Computed properties of ZnTiCTe (R3m)

ZnTiCTe was derived from ZnTiCS (R3m; itself made from InAs by substitution) by replacing S by Te.

The geometry is from PBE (420 eV cutoff) under symmetry constraints. Values from the machine-learned potential SevenNet-l3i5 and r2SCAN follow a separate relaxation.

Computing times, on virtual CPUs of a shared Intel Xeon (Granite Rapids) server
Method | k-points | One run
PBE | 11×11×11 | 73 s on 1 CPU
r2SCAN | 11×11×11 | 1.9 min on 1 CPU
SevenNet-l3i5 | n/a | under 1 s on 1 CPU
One run is the wall time to compute the 4-atom cell from scratch, at fixed geometry with those k-points, plus any analysis of its bands, orbitals and charges, which differs between methods.

A machine-learned potential finds that this structure, once disturbed, distorts and gains at least 464 meV per atom. The density of states is a broadened average over interpolated bands, and can be 20% or more from the value at the Fermi level itself. The orbitals' densities at the program's own Fermi level add up to more than the PBE density of states. Two such values in three are over 10% too low, and some by half. Spin-orbit coupling is left out of the properties listed below, though the crystal holds Te. The formation energy's elemental references include diamond-cubic C.

The crystal is trigonal (R3m). Its primitive cell in JSON:
{"lattice_angstrom": [[-3.7558, 0.0, 0.0], [1.8779, -3.2526, 0.0], [1.8779, 1.0842, 6.4941]], "species": ["C", "Te", "Ti", "Zn"], "fractional": [[0.995, 0.9975, 0.9924], [0.0155, 0.5077, 0.5232], [0.184, 0.092, 0.276], [0.3056, 0.6528, 0.9584]]}

Band gap (eV): PBE gives 0.00, r2SCAN gives 0.18
Formation energy (eV/atom): PBE gives 0.239, SevenNet-l3i5 gives 0.215, r2SCAN gives 0.158
Volume per atom (Å³): PBE gives 19.83, SevenNet-l3i5 gives 21.50, r2SCAN gives 19.69
Bulk modulus (GPa): PBE gives 45, SevenNet-l3i5 gives 33
Density of states at E_F (states/eV per atom): PBE gives 0.12
Shear modulus (GPa): PBE gives 18, SevenNet-l3i5 gives 15
Highest phonon at Γ (cm⁻¹): PBE gives 755, SevenNet-l3i5 gives 803

It has no band gap in PBE.

At 0 K, PBE finds no imaginary vibration at the zone centre. In PBE it is unstable against its elements.